Relaxed structures from a DFT study of B on O's site in ZrO2 (P42/nmc)

They can include metastable forms and reference structures, such as a clean host or a free molecule. Learned potentials proposed many of the starting structures, and made any amorphous part.

A periodic cell (BO95Zr48, charge +1), relaxed in r2SCAN:
144
Lattice="0 -7.2017 10.4544 7.2017 -10.8025 0 7.2017 10.8025 0" pbc="T T T"
O 4.445 0.871 0.233
O 4.514 -6.293 0.294
O 8.023 -6.316 0.268
O 8.089 -2.715 0.272
O 11.605 -2.742 0.293
O 4.271 -2.551 0.292
O 8.104 0.9 0.301
O 11.67 0.898 0.289
O 4.578 4.537 0.29
O 8.087 4.488 0.334
O 8.095 8.035 0.316
Zr 8.181 -8.294 1.171
Zr 8.104 -4.546 1.329
Zr 11.716 -4.507 1.345
Zr 4.48 -4.44 1.289
Zr 8.136 -0.944 1.316
Zr 11.686 -0.938 1.32
Zr 4.51 2.747 1.322
Zr 4.574 -0.855 1.418
Zr 8.13 2.697 1.377
Zr 11.76 2.729 1.364
Zr 8.091 6.261 1.363
Zr 0.843 -1.024 1.458
O 6.284 -4.469 2.334
O 2.719 -0.95 2.342
O 6.365 -8.088 2.369
O 9.892 -8.129 2.35
O 2.708 -4.485 2.361
O 9.917 -4.505 2.359
O 6.348 -0.884 2.395
O 9.903 -0.89 2.376
O 13.435 -0.915 2.422
O 6.306 2.704 2.366
O 9.925 2.732 2.378
O 6.293 6.278 2.395
O 8.108 -9.948 2.821
O 4.514 -6.301 2.878
O 8.113 -6.185 2.924
O 0.878 -2.703 2.936
O 4.537 -2.68 2.885
O 8.119 -2.699 2.896
O 11.697 -2.71 2.907
O 4.52 0.883 2.883
O 8.122 0.935 2.91
O 11.709 0.948 2.901
O 4.499 4.461 2.897
O 8.108 4.502 3.007
Zr 6.304 -9.857 3.915
Zr 6.321 -6.302 3.893
Zr 9.889 -6.273 3.928
Zr 2.727 -2.668 3.925
Zr 6.323 -2.705 3.935
Zr 9.906 -2.693 3.942
Zr 2.705 0.936 3.905
Zr 9.916 0.909 3.944
Zr 2.749 -6.285 3.97
Zr 13.472 -2.66 3.978
Zr 6.33 0.907 3.95
Zr 6.28 4.513 3.979
O 6.313 -11.654 4.992
O 6.283 -8.07 4.98
O 9.93 -8.08 4.961
O 2.661 -4.46 4.96
O 6.282 -4.505 4.969
O 9.936 -4.488 4.986
O 13.547 -4.47 5.003
O 2.724 -0.861 4.951
O 6.3 -0.903 4.981
O 9.925 -0.901 4.988
O 6.353 2.698 4.991
O 9.856 2.7 4.992
O 4.496 -9.872 5.519
O 8.119 -9.862 5.455
O 4.445 -6.282 5.479
O 8.123 -6.288 5.513
O 11.758 -6.282 5.509
O 4.495 -2.68 5.484
O 8.112 -2.697 5.507
O 11.744 -2.681 5.528
O 0.903 -2.627 5.496
O 4.53 0.93 5.502
O 8.104 0.872 5.507
O 8.1 4.526 5.76
Zr 8.092 -11.632 6.539
Zr 8.125 -8.09 6.531
Zr 4.569 -4.474 6.507
Zr 8.133 -4.488 6.544
Zr 0.881 -4.378 6.52
Zr 4.515 -0.875 6.518
Zr 8.122 2.639 6.545
Zr 4.521 -8.074 6.555
Zr 11.714 -8.082 6.552
Zr 11.72 -4.488 6.572
Zr 8.11 -0.924 6.575
Zr 11.703 -0.866 6.554
O 6.297 -11.651 7.589
O 9.919 -11.673 7.569
O 6.345 -8.18 7.587
O 9.892 -8.164 7.577
O 2.715 -7.926 7.613
O 2.713 -4.584 7.554
O 13.521 -4.594 7.615
O 9.895 -4.431 7.599
O 6.361 -4.346 7.563
O 6.296 -0.896 7.594
O 9.915 -0.814 7.61
O 6.321 2.863 7.603
O 4.742 -6.25 8.01
O 8.09 -13.503 8.093
O 8.113 -9.942 8.107
O 8.104 -6.285 8.109
O 11.569 -6.289 8.087
O 4.483 -2.705 8.109
O 11.729 -2.701 8.133
O 4.534 0.939 8.119
O 8.08 0.963 8.109
O 4.462 -9.824 8.152
O 8.135 -2.6 8.16
O 0.898 -6.248 8.865
Zr 6.319 -9.882 9.114
Zr 2.972 -6.088 9.063
Zr 2.686 -2.616 9.127
Zr 6.306 -13.512 9.22
Zr 2.655 -9.865 9.195
Zr 9.92 -9.894 9.153
Zr 13.282 -6.367 9.216
Zr 6.382 -6.321 9.218
Zr 9.852 -6.268 9.207
Zr 6.297 -2.707 9.157
Zr 9.93 -2.693 9.176
Zr 6.301 0.858 9.185
O 2.114 -7.88 10.144
O 6.286 -15.344 10.229
O 6.189 -11.65 10.189
O 9.859 -11.712 10.199
O 13.345 -8.198 10.235
O 6.299 -8.111 10.241
O 9.874 -8.097 10.202
O 6.27 -4.522 10.195
O 9.889 -4.486 10.218
O 2.795 -4.344 10.195
O 6.302 -0.895 10.216
O 9.92 -0.89 10.193
B 1.204 -6.645 10.265

A periodic cell (BO95Zr48, charge +3), relaxed in r2SCAN:
144
Lattice="0 -7.2017 10.4544 7.2017 -10.8025 0 7.2017 10.8025 0" pbc="T T T"
O 8.1 -6.253 0.245
O 8.095 -2.723 0.238
O 4.397 0.828 0.191
O 11.802 0.825 0.189
O 4.542 -6.32 0.264
O 4.27 -2.566 0.261
O 11.928 -2.568 0.26
O 8.1 0.893 0.261
O 8.1 4.443 0.292
O 4.451 4.485 0.264
O 8.096 7.984 0.319
Zr 8.098 -8.188 1.234
Zr 4.476 -4.472 1.28
Zr 8.1 -4.505 1.337
Zr 11.726 -4.471 1.283
Zr 8.098 -0.948 1.288
Zr 4.498 2.713 1.32
Zr 11.701 2.713 1.318
Zr 8.1 6.221 1.342
Zr 4.596 -0.883 1.401
Zr 11.604 -0.884 1.404
Zr 8.1 2.681 1.369
Zr 0.898 -1.055 1.529
O 6.311 -8.154 2.316
O 9.886 -8.153 2.315
O 6.293 -4.523 2.334
O 9.909 -4.529 2.333
O 2.761 -0.93 2.35
O 2.704 -4.494 2.363
O 6.348 -0.908 2.398
O 9.85 -0.907 2.397
O 13.437 -0.931 2.352
O 6.291 2.704 2.354
O 9.909 2.704 2.355
O 6.294 6.304 2.367
O 8.099 -9.96 2.809
O 4.499 -6.33 2.846
O 4.498 4.469 2.844
O 8.1 -6.319 2.86
O 0.898 -2.683 2.94
O 4.545 -2.709 2.862
O 8.1 -2.731 2.87
O 11.654 -2.711 2.862
O 4.529 0.891 2.858
O 8.1 0.928 2.887
O 11.67 0.889 2.859
O 8.1 4.488 2.966
Zr 6.288 -9.882 3.896
Zr 2.734 -6.295 3.948
Zr 6.305 -6.29 3.881
Zr 9.894 -6.291 3.881
Zr 2.75 -2.689 3.934
Zr 6.318 -2.698 3.941
Zr 9.88 -2.695 3.941
Zr 13.449 -2.688 3.933
Zr 2.708 0.92 3.895
Zr 6.264 4.506 3.947
Zr 6.321 0.914 3.953
Zr 9.877 0.914 3.954
O 6.294 -8.09 4.934
O 9.907 -8.089 4.934
O 6.292 -11.68 4.954
O 2.677 -4.476 4.97
O 6.277 -4.505 4.96
O 9.924 -4.504 4.957
O 13.522 -4.475 4.97
O 2.707 -0.876 4.954
O 6.303 -0.899 4.99
O 9.895 -0.898 4.989
O 6.323 2.702 4.978
O 9.869 2.703 4.977
O 8.102 -9.883 5.438
O 4.474 -6.291 5.448
O 11.729 -6.289 5.448
O 4.5 -9.89 5.475
O 8.101 -6.287 5.472
O 4.492 -2.682 5.476
O 8.1 -2.697 5.484
O 11.707 -2.679 5.475
O 0.898 -2.649 5.478
O 4.498 0.912 5.475
O 8.098 0.899 5.506
O 8.097 4.519 5.693
Zr 8.102 -11.658 6.509
Zr 4.52 -8.094 6.499
Zr 8.103 -8.095 6.482
Zr 11.687 -8.093 6.497
Zr 4.542 -4.487 6.495
Zr 8.103 -4.491 6.513
Zr 11.662 -4.485 6.494
Zr 0.899 -4.393 6.491
Zr 4.499 -0.878 6.528
Zr 11.705 -0.876 6.532
Zr 8.101 -0.912 6.554
Zr 8.103 2.673 6.57
O 6.309 -11.701 7.577
O 9.896 -11.703 7.577
O 6.329 -8.149 7.567
O 9.878 -8.146 7.568
O 2.759 -7.973 7.577
O 2.698 -4.643 7.56
O 13.504 -4.639 7.562
O 6.341 -4.411 7.566
O 9.863 -4.399 7.562
O 6.291 -0.855 7.604
O 9.911 -0.854 7.604
O 6.24 2.83 7.579
O 4.684 -6.255 8.002
O 11.517 -6.248 8.001
O 8.101 -13.552 8.088
O 4.486 -9.883 8.102
O 8.103 -9.929 8.075
O 8.104 -6.293 8.077
O 4.468 -2.733 8.093
O 11.735 -2.727 8.096
O 8.098 -2.613 8.135
O 4.517 0.917 8.102
O 8.102 0.959 8.095
O 0.899 -6.477 8.613
Zr 2.976 -6.178 9.035
Zr 13.226 -6.178 9.034
Zr 6.312 -9.878 9.091
Zr 9.896 -9.879 9.087
Zr 6.282 -2.738 9.136
Zr 9.919 -2.74 9.132
Zr 6.31 -13.442 9.175
Zr 2.683 -9.967 9.158
Zr 6.379 -6.318 9.172
Zr 9.824 -6.323 9.176
Zr 2.692 -2.638 9.177
Zr 6.321 0.836 9.158
B 0.9 -7.149 9.91
O 2.138 -7.961 10.071
O 6.859 2.844 10.074
O 6.385 -15.308 10.175
O 6.187 -11.634 10.184
O 10.012 -11.632 10.184
O 6.305 -8.111 10.226
O 9.892 -8.115 10.227
O 2.615 -4.503 10.174
O 6.233 -4.543 10.197
O 9.965 -4.544 10.195
O 6.261 -0.949 10.193
O 9.939 -0.949 10.193

A periodic cell (BO95Zr48, charge -2, atomic moments summing to 0.7 μB), relaxed in r2SCAN:
144
Lattice="0 -7.2017 10.4544 7.2017 -10.8025 0 7.2017 10.8025 0" pbc="T T T"
B 0.899 0.898 0.139
O 8.091 8.166 0.249
O 8.111 -6.364 0.264
O 4.416 -6.269 0.289
O 4.587 -2.734 0.298
O 8.104 -2.74 0.305
O 11.637 -2.722 0.295
O 4.642 0.898 0.302
O 8.101 0.898 0.298
O 11.558 0.902 0.301
O 4.564 4.521 0.288
O 8.098 4.541 0.263
Zr 8.103 -4.56 1.304
Zr 4.506 -4.504 1.331
Zr 11.698 -4.503 1.321
Zr 4.502 -0.905 1.293
Zr 8.104 -0.917 1.303
Zr 11.708 -0.896 1.297
Zr 4.493 2.697 1.293
Zr 8.1 2.723 1.284
Zr 11.706 2.706 1.287
Zr 8.101 6.357 1.284
Zr 8.097 -8.162 1.383
Zr 0.906 -0.844 1.38
O 2.697 -4.489 2.337
O 6.309 -0.909 2.349
O 9.896 -0.908 2.349
O 6.307 2.71 2.336
O 9.895 2.711 2.334
O 6.304 6.315 2.334
O 6.271 -8.089 2.387
O 9.927 -8.084 2.388
O 6.307 -4.513 2.354
O 9.898 -4.513 2.351
O 2.732 -0.916 2.385
O 13.478 -0.922 2.385
O 8.101 4.513 2.84
O 4.498 -6.287 2.894
O 8.099 -6.268 2.928
O 0.903 -2.738 2.913
O 4.509 -2.717 2.909
O 8.103 -2.711 2.906
O 11.694 -2.721 2.907
O 4.506 0.904 2.897
O 8.102 0.902 2.887
O 11.698 0.895 2.896
O 4.505 4.519 2.894
O 8.102 -9.903 2.983
Zr 2.683 -6.305 3.892
Zr 6.291 -6.303 3.934
Zr 9.912 -6.308 3.93
Zr 2.706 -2.695 3.931
Zr 6.309 -2.702 3.926
Zr 9.898 -2.704 3.925
Zr 13.498 -2.693 3.926
Zr 6.309 0.896 3.914
Zr 9.895 0.894 3.913
Zr 6.316 4.501 3.892
Zr 6.274 -9.899 3.951
Zr 2.728 0.902 3.951
O 2.698 -4.507 4.948
O 13.507 -4.507 4.946
O 6.309 2.702 4.942
O 9.897 2.7 4.941
O 6.291 -11.701 4.98
O 6.3 -8.098 4.985
O 9.903 -8.1 4.985
O 6.301 -4.502 4.966
O 9.903 -4.503 4.965
O 2.708 -0.899 4.981
O 6.298 -0.9 4.956
O 9.91 -0.902 4.956
O 8.104 4.5 5.397
O 4.499 -9.897 5.512
O 4.495 -6.303 5.495
O 8.101 -6.306 5.522
O 11.708 -6.305 5.494
O 0.901 -2.688 5.502
O 4.5 -2.704 5.517
O 8.1 -2.701 5.507
O 11.705 -2.706 5.514
O 4.503 0.905 5.514
O 8.102 0.89 5.485
O 8.101 -9.903 5.55
Zr 0.903 -4.522 6.49
Zr 8.101 -4.503 6.547
Zr 11.692 -4.515 6.546
Zr 4.497 -0.902 6.547
Zr 8.099 -0.899 6.538
Zr 11.707 -0.903 6.543
Zr 8.099 2.72 6.487
Zr 8.104 -11.705 6.558
Zr 4.516 -8.087 6.554
Zr 8.102 -8.102 6.565
Zr 11.687 -8.088 6.557
Zr 4.511 -4.513 6.551
O 2.694 -8.109 7.548
O 6.3 -11.705 7.58
O 9.904 -11.704 7.58
O 6.309 -8.135 7.589
O 9.894 -8.134 7.588
O 2.696 -4.487 7.554
O 6.31 -4.471 7.572
O 9.894 -4.469 7.571
O 13.509 -4.497 7.551
O 6.301 -0.9 7.56
O 9.901 -0.899 7.56
O 6.306 2.687 7.55
O 0.901 -6.302 7.906
O 8.1 -13.508 8.11
O 4.505 -9.917 8.123
O 8.103 -9.931 8.149
O 4.555 -6.303 8.082
O 8.102 -6.301 8.121
O 11.648 -6.303 8.081
O 4.505 -2.691 8.123
O 8.1 -2.675 8.113
O 11.698 -2.688 8.119
O 4.496 0.889 8.126
O 8.102 0.903 8.094
Zr 6.303 -13.518 9.143
Zr 2.694 -9.887 9.136
Zr 2.628 -6.318 9.117
Zr 13.576 -6.289 9.114
Zr 6.307 0.93 9.146
Zr 6.3 -9.929 9.174
Zr 9.904 -9.929 9.175
Zr 6.295 -6.304 9.169
Zr 9.909 -6.306 9.169
Zr 2.697 -2.73 9.152
Zr 6.305 -2.676 9.158
Zr 9.896 -2.676 9.156
O 6.101 -15.271 10.153
O 6.326 -11.747 10.199
O 9.891 -11.743 10.197
O 2.906 -8.138 10.152
O 6.352 -8.125 10.181
O 9.854 -8.124 10.182
O 13.317 -8.113 10.158
O 2.878 -4.493 10.163
O 6.349 -4.479 10.168
O 9.849 -4.478 10.166
O 6.311 -0.863 10.18
O 9.877 -0.859 10.182

A periodic cell (BO95Zr48, atomic moments summing to 0.8 μB), relaxed in r2SCAN:
144
Lattice="0 -7.2017 10.4544 7.2017 -10.8025 0 7.2017 10.8025 0" pbc="T T T"
O 8.116 8.17 0.243
O 8.105 -6.368 0.257
O 4.422 -6.27 0.281
O 4.631 -2.752 0.291
O 8.106 -2.725 0.275
O 11.588 -2.749 0.281
O 4.588 0.913 0.274
O 8.102 0.903 0.282
O 11.623 0.907 0.274
O 4.588 4.538 0.28
O 8.106 4.538 0.332
Zr 8.091 -8.17 1.325
Zr 4.486 -4.506 1.331
Zr 8.095 -4.548 1.292
Zr 11.701 -4.504 1.332
Zr 4.495 -0.935 1.304
Zr 8.093 -0.932 1.304
Zr 11.686 -0.939 1.304
Zr 4.49 2.738 1.323
Zr 8.095 2.731 1.333
Zr 11.699 2.734 1.327
Zr 8.095 6.364 1.312
Zr 0.872 -0.861 1.378
O 6.29 -4.511 2.348
O 9.903 -4.513 2.346
O 6.31 -0.91 2.349
O 9.883 -0.908 2.349
O 6.289 -8.083 2.383
O 9.9 -8.087 2.378
O 2.696 -4.496 2.356
O 2.706 -0.928 2.366
O 13.468 -0.915 2.385
O 6.296 2.708 2.357
O 9.893 2.714 2.354
O 6.292 6.3 2.354
O 8.092 -9.907 2.857
O 4.488 -6.31 2.892
O 8.095 -6.242 2.908
O 0.887 -2.745 2.894
O 4.5 -2.698 2.891
O 8.097 -2.721 2.885
O 11.692 -2.701 2.886
O 4.494 0.894 2.873
O 8.094 0.904 2.875
O 11.69 0.908 2.872
O 4.5 4.491 2.893
O 8.094 4.496 2.99
Zr 6.266 -9.887 3.918
Zr 6.3 -6.301 3.918
Zr 9.891 -6.302 3.919
Zr 2.694 -2.683 3.918
Zr 6.297 -2.716 3.914
Zr 9.893 -2.717 3.916
Zr 13.49 -2.684 3.929
Zr 2.715 0.917 3.912
Zr 6.298 0.875 3.901
Zr 9.887 0.876 3.902
Zr 2.709 -6.308 3.961
Zr 6.28 4.493 3.961
O 6.282 -11.679 4.968
O 6.267 -8.09 4.974
O 9.92 -8.094 4.972
O 2.646 -4.483 4.968
O 6.268 -4.51 4.97
O 9.929 -4.511 4.968
O 13.54 -4.486 4.97
O 2.707 -0.876 4.959
O 6.279 -0.924 4.953
O 9.921 -0.923 4.954
O 6.343 2.668 4.965
O 9.845 2.669 4.96
O 4.484 -9.895 5.489
O 8.093 -9.885 5.469
O 4.438 -6.303 5.494
O 8.097 -6.305 5.499
O 11.75 -6.307 5.495
O 4.469 -2.711 5.501
O 8.103 -2.719 5.491
O 11.729 -2.711 5.503
O 0.893 -2.64 5.477
O 8.098 0.831 5.466
O 4.509 0.907 5.49
O 8.094 4.498 5.723
Zr 8.099 -11.644 6.545
Zr 4.508 -8.101 6.547
Zr 8.098 -8.112 6.533
Zr 11.692 -8.102 6.549
Zr 4.506 -4.504 6.549
Zr 8.099 -4.506 6.537
Zr 0.9 -4.405 6.499
Zr 4.496 -0.902 6.512
Zr 11.706 -0.898 6.516
Zr 8.097 2.598 6.489
Zr 11.698 -4.506 6.551
Zr 8.099 -0.954 6.55
O 6.288 -11.697 7.571
O 9.914 -11.69 7.566
O 6.323 -8.201 7.568
O 9.873 -8.195 7.567
O 2.666 -7.944 7.574
O 2.674 -4.664 7.583
O 13.529 -4.665 7.588
O 6.327 -4.408 7.57
O 9.873 -4.418 7.571
O 6.284 -0.916 7.565
O 9.914 -0.914 7.567
O 6.328 2.856 7.584
O 8.104 -13.545 8.074
O 8.101 -9.972 8.115
O 4.469 -9.882 8.101
O 4.684 -6.303 8.052
O 8.098 -6.303 8.083
O 11.523 -6.307 8.058
O 4.469 -2.738 8.111
O 11.733 -2.745 8.114
O 8.103 -2.629 8.147
O 4.53 0.933 8.102
O 8.098 0.927 8.065
O 0.901 -6.296 8.963
Zr 2.684 -9.906 9.146
Zr 6.291 -9.921 9.149
Zr 9.908 -9.921 9.149
Zr 6.309 0.901 9.146
Zr 6.317 -13.515 9.158
Zr 2.968 -6.305 9.2
Zr 6.374 -6.292 9.207
Zr 9.826 -6.294 9.202
Zr 13.239 -6.306 9.208
Zr 2.688 -2.71 9.157
Zr 6.288 -2.683 9.152
Zr 9.916 -2.687 9.157
O 6.144 -15.257 10.205
O 6.356 -11.753 10.181
O 9.859 -11.749 10.18
O 2.966 -8.173 10.156
O 13.286 -8.174 10.19
O 6.345 -8.109 10.18
O 9.87 -8.11 10.181
O 6.352 -4.481 10.188
O 9.855 -4.486 10.186
O 2.872 -4.45 10.198
O 6.332 -0.854 10.189
O 9.888 -0.858 10.191
B 0.908 -6.352 10.392

A periodic cell (BO95Zr48, charge +2, atomic moments summing to 0.7 μB), relaxed in r2SCAN:
144
Lattice="0 -7.2017 10.4544 7.2017 -10.8025 0 7.2017 10.8025 0" pbc="T T T"
O 4.451 0.845 0.2
O 4.52 -6.297 0.29
O 8.04 -6.303 0.269
O 8.106 -2.72 0.267
O 11.649 -2.726 0.287
O 4.246 -2.548 0.286
O 8.106 0.897 0.288
O 11.68 0.895 0.27
O 4.561 4.525 0.278
O 8.087 4.479 0.329
O 8.136 8.045 0.317
Zr 8.105 -8.186 1.274
Zr 8.107 -4.52 1.327
Zr 11.71 -4.507 1.338
Zr 4.478 -4.447 1.298
Zr 8.141 -0.946 1.319
Zr 11.691 -0.929 1.326
Zr 4.503 2.731 1.308
Zr 4.578 -0.866 1.422
Zr 8.115 2.695 1.378
Zr 11.713 2.729 1.353
Zr 8.088 6.255 1.361
Zr 0.849 -1.037 1.494
O 9.896 -8.153 2.333
O 6.299 -4.498 2.343
O 6.322 -8.099 2.371
O 2.702 -4.476 2.364
O 9.904 -4.531 2.364
O 2.724 -0.941 2.363
O 6.35 -0.899 2.397
O 9.908 -0.902 2.378
O 13.433 -0.923 2.437
O 6.301 2.696 2.365
O 9.909 2.728 2.385
O 6.292 6.281 2.393
O 8.091 -9.941 2.843
O 4.501 -6.295 2.872
O 8.112 -6.29 2.888
O 0.878 -2.687 2.936
O 4.544 -2.693 2.876
O 8.121 -2.711 2.887
O 11.69 -2.729 2.902
O 4.525 0.877 2.872
O 8.12 0.918 2.902
O 11.697 0.932 2.891
O 4.498 4.453 2.884
O 8.105 4.503 3.002
Zr 6.287 -9.878 3.934
Zr 6.31 -6.294 3.896
Zr 9.892 -6.283 3.923
Zr 2.734 -2.672 3.93
Zr 6.329 -2.696 3.936
Zr 9.907 -2.695 3.946
Zr 2.704 0.925 3.907
Zr 6.33 0.908 3.948
Zr 9.911 0.9 3.948
Zr 2.741 -6.286 3.979
Zr 13.464 -2.673 3.981
Zr 6.274 4.507 3.971
O 6.304 -11.668 5.007
O 6.28 -8.073 4.973
O 9.929 -8.087 4.957
O 2.671 -4.457 4.967
O 6.283 -4.501 4.965
O 9.936 -4.497 4.983
O 13.549 -4.479 5.007
O 2.722 -0.867 4.966
O 6.316 -0.899 4.986
O 9.928 -0.907 4.996
O 6.362 2.697 4.994
O 9.871 2.693 5
O 4.506 -9.882 5.513
O 8.114 -9.872 5.465
O 4.458 -6.28 5.469
O 8.117 -6.287 5.494
O 11.756 -6.288 5.497
O 4.506 -2.671 5.474
O 8.115 -2.7 5.502
O 11.74 -2.689 5.522
O 0.904 -2.635 5.498
O 4.533 0.925 5.496
O 8.114 0.874 5.509
O 8.121 4.524 5.758
Zr 8.111 -11.642 6.545
Zr 4.538 -8.082 6.537
Zr 8.132 -8.091 6.522
Zr 11.725 -8.089 6.549
Zr 4.587 -4.464 6.496
Zr 8.14 -4.494 6.537
Zr 0.887 -4.381 6.523
Zr 4.522 -0.875 6.524
Zr 8.13 2.638 6.544
Zr 11.719 -4.496 6.561
Zr 8.107 -0.927 6.571
Zr 11.716 -0.876 6.557
O 6.31 -11.665 7.601
O 9.932 -11.669 7.583
O 6.352 -8.174 7.586
O 9.899 -8.156 7.576
O 2.737 -7.901 7.627
O 2.728 -4.606 7.554
O 13.52 -4.603 7.62
O 9.897 -4.428 7.6
O 6.375 -4.335 7.558
O 6.302 -0.893 7.6
O 9.917 -0.784 7.621
O 6.334 2.891 7.606
O 4.766 -6.236 7.986
O 8.108 -13.517 8.103
O 8.124 -9.94 8.108
O 4.477 -9.827 8.142
O 8.11 -6.294 8.096
O 11.57 -6.282 8.076
O 4.487 -2.716 8.104
O 11.733 -2.694 8.126
O 4.553 0.959 8.118
O 8.088 0.988 8.12
O 8.146 -2.587 8.156
O 0.918 -6.218 8.896
Zr 3.036 -6.125 9.009
Zr 6.331 -9.884 9.107
Zr 9.932 -9.902 9.148
Zr 6.306 -2.705 9.15
Zr 2.706 -2.647 9.149
Zr 6.311 -13.496 9.214
Zr 2.673 -9.93 9.18
Zr 6.406 -6.332 9.224
Zr 9.851 -6.289 9.201
Zr 13.262 -6.323 9.196
Zr 9.936 -2.717 9.173
Zr 6.309 0.88 9.202
O 6.302 -15.333 10.241
O 9.888 -11.714 10.202
O 6.19 -11.643 10.2
O 6.313 -8.122 10.243
O 9.881 -8.102 10.207
O 2.108 -7.791 10.197
O 6.272 -4.529 10.191
O 9.905 -4.5 10.223
O 2.782 -4.413 10.19
O 6.315 -0.891 10.219
O 9.928 -0.915 10.198
O 13.421 -8.154 10.255
B 1.175 -6.641 10.253

A periodic cell (BO95Zr48, charge +5), relaxed in r2SCAN:
144
Lattice="0 -7.2017 10.4544 7.2017 -10.8025 0 7.2017 10.8025 0" pbc="T T T"
O 8.11 -2.587 0.208
O 4.371 1.006 0.207
O 11.854 1.006 0.205
O 4.784 -6.395 0.278
O 8.134 -6.088 0.317
O 4.396 -2.581 0.279
O 11.889 -2.577 0.296
O 8.122 0.955 0.269
O 4.243 4.406 0.279
O 8.12 4.525 0.275
O 8.112 7.958 0.272
Zr 4.513 -4.439 1.316
Zr 11.721 -4.434 1.32
Zr 8.114 -4.332 1.329
Zr 4.503 -0.829 1.331
Zr 11.726 -0.825 1.323
Zr 0.913 -1.1 1.412
Zr 8.112 -0.828 1.361
Zr 4.624 2.725 1.424
Zr 8.115 2.742 1.351
Zr 11.609 2.731 1.424
Zr 8.117 6.239 1.409
Zr 8.116 -7.831 1.529
O 6.261 -8.025 2.355
O 9.97 -8.035 2.353
O 6.331 -4.498 2.365
O 9.896 -4.5 2.371
O 2.706 -4.437 2.377
O 2.739 -0.89 2.405
O 6.291 -0.874 2.364
O 9.94 -0.875 2.358
O 13.487 -0.895 2.405
O 6.365 2.708 2.441
O 9.868 2.707 2.439
O 6.326 6.368 2.383
O 8.11 -9.852 2.595
O 4.447 -6.261 2.863
O 8.115 -6.314 2.948
O 4.526 -2.719 2.877
O 11.695 -2.726 2.88
O 0.912 -2.617 2.925
O 8.114 -2.635 2.865
O 4.53 0.941 2.853
O 8.115 0.862 2.892
O 11.699 0.944 2.85
O 4.584 4.541 2.863
O 8.116 4.526 2.941
Zr 6.327 -9.886 3.853
Zr 6.244 -6.27 3.932
Zr 9.99 -6.263 3.925
Zr 6.309 -2.696 3.928
Zr 9.912 -2.699 3.929
Zr 2.707 0.923 3.86
Zr 2.707 -6.313 4.005
Zr 2.751 -2.694 3.968
Zr 13.471 -2.696 3.96
Zr 6.314 0.859 3.96
Zr 9.917 0.857 3.958
Zr 6.325 4.494 4.007
O 6.248 -8.086 4.941
O 9.974 -8.077 4.934
O 6.362 -11.652 4.976
O 2.629 -4.502 4.978
O 6.289 -4.481 4.988
O 9.921 -4.484 4.993
O 13.609 -4.495 4.981
O 6.266 -0.929 5.006
O 9.948 -0.932 5.001
O 2.666 -0.845 4.979
O 6.318 2.656 5.021
O 9.903 2.651 5.02
O 8.112 -9.811 5.297
O 4.527 -9.937 5.486
O 4.484 -6.296 5.461
O 8.097 -6.282 5.495
O 11.745 -6.286 5.459
O 4.44 -2.693 5.494
O 8.107 -2.705 5.483
O 11.779 -2.696 5.492
O 8.108 0.828 5.467
O 4.488 0.874 5.484
O 0.928 -2.672 5.646
O 8.114 4.43 5.645
Zr 8.11 -11.562 6.397
Zr 4.546 -8.123 6.495
Zr 8.103 -8.071 6.481
Zr 11.674 -8.118 6.494
Zr 0.914 -4.516 6.514
Zr 4.548 -4.494 6.531
Zr 8.112 -4.5 6.518
Zr 11.672 -4.491 6.537
Zr 8.112 2.55 6.513
Zr 8.112 -0.951 6.566
Zr 4.49 -0.905 6.566
Zr 11.735 -0.91 6.568
O 6.354 -8.19 7.547
O 9.859 -8.205 7.529
O 6.424 -11.942 7.603
O 9.799 -11.911 7.622
O 2.699 -7.995 7.625
O 2.833 -4.678 7.555
O 13.389 -4.66 7.564
O 6.342 -4.466 7.626
O 9.88 -4.463 7.628
O 6.314 -0.862 7.612
O 9.908 -0.863 7.608
O 6.323 2.809 7.623
O 8.097 -9.971 8.026
O 4.686 -6.389 8.036
O 11.537 -6.392 8.032
O 4.521 -9.924 8.109
O 8.116 -6.31 8.095
O 4.527 -2.69 8.121
O 11.688 -2.688 8.124
O 8.108 -2.645 8.108
O 4.499 0.885 8.113
O 8.115 0.955 8.116
O 8.118 -14.209 8.461
O 0.909 -5.91 8.514
Zr 2.946 -6.392 9.04
Zr 13.281 -6.391 9.038
Zr 6.321 -9.77 9.139
Zr 9.873 -9.781 9.11
Zr 6.324 -2.691 9.131
Zr 9.89 -2.686 9.135
Zr 6.237 -13.359 9.21
Zr 2.71 -9.919 9.197
Zr 6.38 -6.217 9.175
Zr 9.849 -6.217 9.183
Zr 2.784 -2.541 9.226
Zr 6.307 0.88 9.204
B 8.116 -15.454 9.298
O 6.905 -15.466 10.134
O 2.123 -4.671 10.133
O 6.227 -11.563 10.194
O 10.023 -11.545 10.207
O 2.45 -8.002 10.249
O 6.255 -8.009 10.208
O 9.984 -8.023 10.194
O 6.156 -0.959 10.214
O 10.076 -0.947 10.213
O 6.596 2.817 10.247
O 6.291 -4.454 10.277
O 9.944 -4.451 10.275
